Computed properties of WMo3N4 (Fmm2)

The starting structure is that of MoN (P-6m2), with 1/4 of the Mo replaced by W in one ordered arrangement.

How was it computed?
PBEsol: plane-wave DFT (VASP), gave the structure
PET-MAD-S 1.6: machine-learned potential, relaxed for itself

Computing times, on virtual CPUs of a shared server
Method | k-points | One run
PBEsol (VASP) | 10×10×10 | 2.5 min on 2 CPUs
PET-MAD-S 1.6 | n/a | under 1 s on 1 CPU
One run is the wall time to compute the 8-atom cell from scratch, at fixed geometry with those k-points, plus any analysis of its bands, orbitals and charges, which differs between methods.

The density of states is a broadened average over interpolated bands, and can be 20% or more from the value at the Fermi level itself. The k-mesh alone can make changes of about 3% in the density of states, so its trend here is hardly resolved.

Where are the atoms?
data_WMo3N4
_symmetry_space_group_name_H-M 'Fmm2'
_symmetry_Int_Tables_number 42
_cell_length_a 5.678
_cell_length_b 5.693
_cell_length_c 9.868
_cell_angle_alpha 90
_cell_angle_beta 90
_cell_angle_gamma 90
loop_
_atom_site_label
_atom_site_fract_x
_atom_site_fract_y
_atom_site_fract_z
N1 0.2547 0 0.1656
N2 0.25 0.25 0.4177
Mo1 0 0 0.0017
Mo2 0 0.2511 0.249
W1 0 0 0.5005

What does the calculation predict?
Property | PBEsol | PET-MAD-S 1.6
Formation energy (eV/atom) | −0.490 | −0.378
Volume per atom (Å³) | 9.97 | 10.09
Bulk modulus (GPa) | n/a | 291
Density of states at E_F (states/eV per atom) | 0.55 | n/a

It has no band gap in PBEsol, and the states at the Fermi level are mainly Mo d.

What is known of its stability?
At 0 K, PET-MAD-S 1.6 finds no imaginary vibration in a supercell of 64 atoms.